Computed properties of Hf2Br3Cl3 (Cm)

The starting structure is that of ZrCl3 (P-31m), with half of the Cl replaced by Br and Zr replaced by Hf in one ordered arrangement.

Method
Structure relaxed by PBE+D3(BJ) in the program VASP.

Computing times, on virtual CPUs of a shared server
Method | k-points | One run
PBE+D3(BJ) (VASP) | 8×8×6 | 5.1 min on 2 CPUs
One run is the wall time to compute the 8-atom cell from scratch, at fixed geometry with those k-points, plus any analysis of its bands, orbitals and charges, which differs between methods.

A machine-learned potential finds that this structure, once disturbed, distorts and gains at least 18 meV per atom. The density of states is a broadened average over interpolated bands, and can be 20% or more from the value at the Fermi level itself. The formation energy's elemental references include the Br2 molecule.

Structure
The crystal is monoclinic (Cm). Its primitive cell in JSON:
{"lattice_angstrom": [[3.0182, 5.4605, 0.0011], [3.0182, -5.4605, 0.0011], [-0.0425, 0.0, -6.365]], "species": ["Cl", "Cl", "Cl", "Br", "Br", "Br", "Hf", "Hf"], "fractional": [[0.3346, 0.9927, 0.7526], [0.3393, 0.3393, 0.2008], [0.9927, 0.3346, 0.7526], [0.6747, 0.002, 0.2689], [0.002, 0.6747, 0.2689], [0.6622, 0.6622, 0.7583], [0.315, 0.6794, 0.9989], [0.6794, 0.315, 0.9989]]}

Properties
Method | Formation energy (eV/atom) | Volume per atom (Å³) | Density of states at E_F (states/eV per atom)
PBE+D3(BJ) | −1.619 | 26.23 | 0.67

It has no band gap in PBE+D3(BJ), and the states at the Fermi level are mainly Hf d.